Relaxed structures: CoCu3

In CoCu3, every Cu atom was replaced by Fe, Ru or Ag. Each began in the structure of CoCu3, and the atoms and the lattice relaxed within its symmetry.

CoRu3 (R-3m), relaxed in PBE (Quantum ESPRESSO) (doubtful):
{"group": "R-3m", "cell": {"a": 2.658, "c": 25.649}, "sites": [["Co", "3a", 0, 0, 0], ["Ru", "3b", 0, 0, 0.5], ["Ru", "6c", 0, 0, 0.2524]]}

CoRu3 (R-3m), held on the lattice of CoCu3, relaxed in PBE (Quantum ESPRESSO):
{"group": "R-3m", "cell": {"a": 2.526, "c": 25.221}, "sites": [["Co", "3a", 0, 0, 0], ["Ru", "3b", 0, 0, 0.5], ["Ru", "6c", 0, 0, 0.2528]]}
